Relaxed structures: Fe15Co

A uniaxial stress strained Fe15Co along [001]. Positive strain is tensile. The atoms and the rest of the lattice relaxed, so that the only stress is the imposed one.

Fe15Co (Pm-3m), -1% uniaxial strain along [001], spin-polarized, relaxed in PBEsol (Quantum ESPRESSO):
{"group": "P4/mmm", "cell": {"a": 5.613, "c": 5.538}, "sites": [["Co", "1a", 0, 0, 0], ["Fe", "1b", 0, 0, 0.5], ["Fe", "1c", 0.5, 0.5, 0], ["Fe", "1d", 0.5, 0.5, 0.5], ["Fe", "2e", 0, 0.5, 0.5], ["Fe", "2f", 0, 0.5, 0], ["Fe", "8r", 0.2497, 0.2497, 0.2498]]}

Fe15Co (Pm-3m), +1% uniaxial strain along [001], spin-polarized, relaxed in PBEsol (Quantum ESPRESSO):
{"group": "P4/mmm", "cell": {"a": 5.576, "c": 5.65}, "sites": [["Co", "1a", 0, 0, 0], ["Fe", "1b", 0, 0, 0.5], ["Fe", "1c", 0.5, 0.5, 0], ["Fe", "1d", 0.5, 0.5, 0.5], ["Fe", "2e", 0, 0.5, 0.5], ["Fe", "2f", 0, 0.5, 0], ["Fe", "8r", 0.2497, 0.2497, 0.2496]]}

Fe15Co (Pm-3m), +2% uniaxial strain along [001], spin-polarized, relaxed in PBEsol (Quantum ESPRESSO):
{"group": "P4/mmm", "cell": {"a": 5.558, "c": 5.706}, "sites": [["Co", "1a", 0, 0, 0], ["Fe", "1b", 0, 0, 0.5], ["Fe", "1c", 0.5, 0.5, 0], ["Fe", "1d", 0.5, 0.5, 0.5], ["Fe", "2e", 0, 0.5, 0.5], ["Fe", "2f", 0, 0.5, 0], ["Fe", "8r", 0.2497, 0.2497, 0.2496]]}

Fe15Co (Pm-3m), +2% uniaxial strain along [001], other dimensions held, spin-polarized, relaxed in PBEsol (Quantum ESPRESSO):
{"group": "P4/mmm", "cell": {"a": 5.594, "c": 5.706}, "sites": [["Co", "1a", 0, 0, 0], ["Fe", "1b", 0, 0, 0.5], ["Fe", "1c", 0.5, 0.5, 0], ["Fe", "1d", 0.5, 0.5, 0.5], ["Fe", "2e", 0, 0.5, 0.5], ["Fe", "2f", 0, 0.5, 0], ["Fe", "8r", 0.2496, 0.2496, 0.2495]]}
